Relaxed structures: HfTiGe

In HfTiGe, one Hf atom in 8 was replaced by Zr or Nb. All runs used one cell of 24 atoms, in which the atoms and the lattice relaxed.

HfTiGe (P4/nmm), relaxed in r2SCAN+SOC:
{"group": "P4/nmm", "origin": 2, "cell": {"a": 3.795, "c": 7.343}, "sites": [["Ge", "2c", 0.25, 0.25, 0.738], ["Hf", "2c", 0.25, 0.25, 0.3577], ["Ti", "2a", 0.25, 0.75, 0]]}

HfTiGe (P4/nmm), relaxed in HSE06:
{"group": "P4/nmm", "origin": 2, "cell": {"a": 3.81, "c": 7.316}, "sites": [["Ge", "2c", 0.25, 0.25, 0.739], ["Hf", "2c", 0.25, 0.25, 0.3555], ["Ti", "2a", 0.25, 0.75, 0]]}

Zr substituting for Hf in HfTiGe (P4/nmm), 1 in 8, relaxed in r2SCAN:
{"group": "I4mm", "cell": {"a": 7.602, "c": 14.713}, "sites": [["Ge", "2a", 0, 0, 0.37], ["Ge", "2a", 0, 0, 0.8691], ["Ge", "4b", 0, 0.5, 0.369], ["Ge", "8c", 0.2494, 0.2494, 0.6307], ["Hf", "2a", 0, 0, 0.6789], ["Hf", "4b", 0, 0.5, 0.1786], ["Hf", "8c", 0.25, 0.25, 0.8213], ["Ti", "8d", 0, 0.2502, 0.5001], ["Ti", "8d", 0, 0.2504, 0.9997], ["Zr", "2a", 0, 0, 0.1794]]}

Zr substituting for Hf in HfTiGe (P4/nmm), 1 in 8, relaxed in PBEsol:
{"group": "I4mm", "cell": {"a": 7.524, "c": 14.654}, "sites": [["Ge", "2a", 0, 0, 0.37], ["Ge", "2a", 0, 0, 0.8693], ["Ge", "4b", 0, 0.5, 0.3691], ["Ge", "8c", 0.2495, 0.2495, 0.6306], ["Hf", "2a", 0, 0, 0.6797], ["Hf", "4b", 0, 0.5, 0.1793], ["Hf", "8c", 0.2499, 0.2499, 0.8205], ["Ti", "8d", 0, 0.2502, 0.5001], ["Ti", "8d", 0, 0.2504, 0.9998], ["Zr", "2a", 0, 0, 0.18]]}

Zr substituting for Hf in HfTiGe (P4/nmm), 1 in 8, relaxed in r2SCAN+SOC:
{"group": "I4mm", "cell": {"a": 7.599, "c": 14.705}, "sites": [["Ge", "2a", 0, 0, 0.37], ["Ge", "2a", 0, 0, 0.869], ["Ge", "4b", 0, 0.5, 0.3689], ["Ge", "8c", 0.2494, 0.2494, 0.6309], ["Hf", "2a", 0, 0, 0.6789], ["Hf", "4b", 0, 0.5, 0.1786], ["Hf", "8c", 0.2499, 0.2499, 0.8213], ["Ti", "8d", 0, 0.2502, 0.5001], ["Ti", "8d", 0, 0.2504, 0.9997], ["Zr", "2a", 0, 0, 0.1793]]}

Zr substituting for Hf in HfTiGe (P4/nmm), 1 in 8, relaxed in HSE06:
{"group": "I4mm", "cell": {"a": 7.624, "c": 14.649}, "sites": [["Ge", "2a", 0, 0, 0.3704], ["Ge", "2a", 0, 0, 0.8694], ["Ge", "4b", 0, 0.5, 0.3695], ["Ge", "8c", 0.2498, 0.2498, 0.6304], ["Hf", "2a", 0, 0, 0.6777], ["Hf", "4b", 0, 0.5, 0.1775], ["Hf", "8c", 0.2499, 0.2499, 0.3223], ["Ti", "8d", 0, 0.2502, 0.5002], ["Ti", "8d", 0, 0.2502, 0.9997], ["Zr", "2a", 0, 0, 0.1785]]}

Nb substituting for Hf in HfTiGe (P4/nmm), 1 in 8, relaxed in r2SCAN:
{"group": "I4mm", "cell": {"a": 7.549, "c": 14.719}, "sites": [["Ge", "2a", 0, 0, 0.3696], ["Ge", "2a", 0, 0, 0.8686], ["Ge", "4b", 0, 0.5, 0.3697], ["Ge", "8c", 0.2472, 0.2472, 0.1308], ["Hf", "2a", 0, 0, 0.6793], ["Hf", "4b", 0, 0.5, 0.1791], ["Hf", "8c", 0.2485, 0.2485, 0.3196], ["Nb", "2a", 0, 0, 0.1809], ["Ti", "8d", 0, 0.2489, 0.0002], ["Ti", "8d", 0, 0.2516, 0.5004]]}

Nb substituting for Hf in HfTiGe (P4/nmm), 1 in 8, relaxed in PBEsol:
{"group": "I4mm", "cell": {"a": 7.476, "c": 14.655}, "sites": [["Ge", "2a", 0, 0, 0.3695], ["Ge", "2a", 0, 0, 0.8687], ["Ge", "4b", 0, 0.5, 0.3699], ["Ge", "8c", 0.247, 0.247, 0.1307], ["Hf", "2a", 0, 0, 0.6798], ["Hf", "4b", 0, 0.5, 0.1799], ["Hf", "8c", 0.2487, 0.2487, 0.319], ["Nb", "2a", 0, 0, 0.1814], ["Ti", "8d", 0, 0.249, 0.0002], ["Ti", "8d", 0, 0.2513, 0.5003]]}

Nb substituting for Hf in HfTiGe (P4/nmm), 1 in 8, relaxed in r2SCAN+SOC:
{"group": "I4mm", "cell": {"a": 7.546, "c": 14.708}, "sites": [["Ge", "2a", 0, 0, 0.3695], ["Ge", "2a", 0, 0, 0.8685], ["Ge", "4b", 0, 0.5, 0.3696], ["Ge", "8c", 0.2472, 0.2472, 0.1309], ["Hf", "2a", 0, 0, 0.6793], ["Hf", "4b", 0, 0.5, 0.1791], ["Hf", "8c", 0.2484, 0.2484, 0.3196], ["Nb", "2a", 0, 0, 0.1808], ["Ti", "8d", 0, 0.2489, 0.0002], ["Ti", "8d", 0, 0.2515, 0.5004]]}

Nb substituting for Hf in HfTiGe (P4/nmm), 1 in 8, relaxed in HSE06:
{"group": "I4mm", "cell": {"a": 7.568, "c": 14.658}, "sites": [["Ge", "2a", 0, 0, 0.3701], ["Ge", "2a", 0, 0, 0.8687], ["Ge", "4b", 0, 0.5, 0.3703], ["Ge", "8c", 0.2464, 0.2464, 0.1305], ["Hf", "2a", 0, 0, 0.678], ["Hf", "4b", 0, 0.5, 0.178], ["Hf", "8c", 0.2481, 0.2481, 0.3204], ["Nb", "2a", 0, 0, 0.1803], ["Ti", "8d", 0, 0.2486, 0.0001], ["Ti", "8d", 0, 0.2519, 0.5007]]}
